Relaxed structures: InTaO4

Shear strain was applied to InTaO4 between [100] and [010]. The strain is the decrease of the right angle between them, in hundredths of a radian. Only the atoms relaxed in the strained cells.

InTaO4 (P2/c), relaxed in AM05 (SIESTA):
{"group": "P2/c", "cell": {"a": 4.867, "b": 5.826, "c": 5.174, "beta": 91.43}, "sites": [["In", "2f", 0.5, 0.3199, 0.75], ["O", "4g", 0.213, 0.1, 0.9383], ["O", "4g", 0.2584, 0.3803, 0.3995], ["Ta", "2e", 0, 0.1731, 0.25]]}

InTaO4 (P2/c), +0.75% shear strain between [100] and [010], relaxed in r2SCAN (VASP):
{"group": "P-1", "cell": {"a": 4.848, "b": 5.179, "c": 5.811, "alpha": 89.99, "beta": 89.57, "gamma": 88.7}, "sites": [["In", "2i", 0.4991, 0.2495, 0.323], ["O", "2i", 0.2144, 0.5635, 0.8965], ["O", "2i", 0.2145, 0.0636, 0.1025], ["O", "2i", 0.2595, 0.5995, 0.3798], ["O", "2i", 0.2598, 0.099, 0.62], ["Ta", "2i", 0.0017, 0.7498, 0.173]]}

InTaO4 (P2/c), +0.75% shear strain between [100] and [010], relaxed in PBEsol (VASP):
{"group": "P-1", "cell": {"a": 4.841, "b": 5.169, "c": 5.808, "alpha": 89.99, "beta": 89.57, "gamma": 88.74}, "sites": [["In", "2i", 0.4991, 0.2495, 0.3237], ["O", "2i", 0.2143, 0.5642, 0.897], ["O", "2i", 0.2144, 0.0644, 0.1019], ["O", "2i", 0.2596, 0.5998, 0.3797], ["O", "2i", 0.2599, 0.0991, 0.62], ["Ta", "2i", 0.0017, 0.7499, 0.1717]]}

InTaO4 (P2/c), +0.75% shear strain between [100] and [010], relaxed in AM05 (SIESTA):
{"group": "P-1", "cell": {"a": 4.867, "b": 5.174, "c": 5.826, "alpha": 89.99, "beta": 89.57, "gamma": 88.57}, "sites": [["In", "2i", 0.4989, 0.2494, 0.3199], ["O", "2i", 0.213, 0.5617, 0.8994], ["O", "2i", 0.2131, 0.0618, 0.0994], ["O", "2i", 0.2583, 0.6009, 0.3801], ["O", "2i", 0.2585, 0.1002, 0.6197], ["Ta", "2i", 0.0017, 0.7498, 0.173]]}

InTaO4 (P2/c), +1.5% shear strain between [100] and [010], relaxed in r2SCAN (VASP):
{"group": "P-1", "cell": {"a": 4.849, "b": 5.179, "c": 5.811, "alpha": 89.98, "beta": 89.14, "gamma": 88.7}, "sites": [["In", "2i", 0.4982, 0.249, 0.323], ["O", "2i", 0.2144, 0.5635, 0.8959], ["O", "2i", 0.2145, 0.0636, 0.1019], ["O", "2i", 0.2594, 0.5998, 0.3796], ["O", "2i", 0.2599, 0.0987, 0.6199], ["Ta", "2i", 0.0035, 0.7497, 0.173]]}

InTaO4 (P2/c), +1.5% shear strain between [100] and [010], relaxed in PBEsol (VASP):
{"group": "P-1", "cell": {"a": 4.841, "b": 5.169, "c": 5.808, "alpha": 89.98, "beta": 89.14, "gamma": 88.74}, "sites": [["In", "2i", 0.4982, 0.249, 0.3236], ["O", "2i", 0.2142, 0.5641, 0.8963], ["O", "2i", 0.2145, 0.0645, 0.1012], ["O", "2i", 0.2596, 0.6001, 0.3795], ["O", "2i", 0.2599, 0.0988, 0.6199], ["Ta", "2i", 0.0034, 0.7498, 0.1717]]}

InTaO4 (P2/c), +1.5% shear strain between [100] and [010], relaxed in AM05 (SIESTA):
{"group": "P-1", "cell": {"a": 4.867, "b": 5.174, "c": 5.827, "alpha": 89.98, "beta": 89.14, "gamma": 88.57}, "sites": [["In", "2i", 0.498, 0.2489, 0.3198], ["O", "2i", 0.2129, 0.5616, 0.8987], ["O", "2i", 0.2132, 0.0619, 0.0988], ["O", "2i", 0.2582, 0.6012, 0.3799], ["O", "2i", 0.2585, 0.0998, 0.6195], ["Ta", "2i", 0.0035, 0.7497, 0.173]]}

InTaO4 (P2/c), +2.25% shear strain between [100] and [010], relaxed in r2SCAN (VASP):
{"group": "P-1", "cell": {"a": 4.849, "b": 5.179, "c": 5.812, "alpha": 89.97, "beta": 88.71, "gamma": 88.7}, "sites": [["In", "2i", 0.4973, 0.2484, 0.3229], ["O", "2i", 0.2144, 0.5634, 0.8954], ["O", "2i", 0.2146, 0.0636, 0.1014], ["O", "2i", 0.2593, 0.6, 0.3794], ["O", "2i", 0.26, 0.0984, 0.6198], ["Ta", "2i", 0.0052, 0.7495, 0.173]]}

InTaO4 (P2/c), +2.25% shear strain between [100] and [010], relaxed in PBEsol (VASP):
{"group": "P-1", "cell": {"a": 4.841, "b": 5.169, "c": 5.809, "alpha": 89.97, "beta": 88.71, "gamma": 88.74}, "sites": [["In", "2i", 0.4973, 0.2486, 0.3235], ["O", "2i", 0.2142, 0.5639, 0.8957], ["O", "2i", 0.2145, 0.0646, 0.1006], ["O", "2i", 0.2595, 0.6004, 0.3793], ["O", "2i", 0.26, 0.0984, 0.6198], ["Ta", "2i", 0.0051, 0.7496, 0.1718]]}

InTaO4 (P2/c), +2.25% shear strain between [100] and [010], relaxed in AM05 (SIESTA):
{"group": "P-1", "cell": {"a": 4.868, "b": 5.174, "c": 5.827, "alpha": 89.97, "beta": 88.71, "gamma": 88.57}, "sites": [["In", "2i", 0.497, 0.2484, 0.3196], ["O", "2i", 0.2129, 0.5615, 0.8981], ["O", "2i", 0.2132, 0.0619, 0.0981], ["O", "2i", 0.2581, 0.6015, 0.3796], ["O", "2i", 0.2586, 0.0994, 0.6193], ["Ta", "2i", 0.005, 0.7495, 0.1731]]}
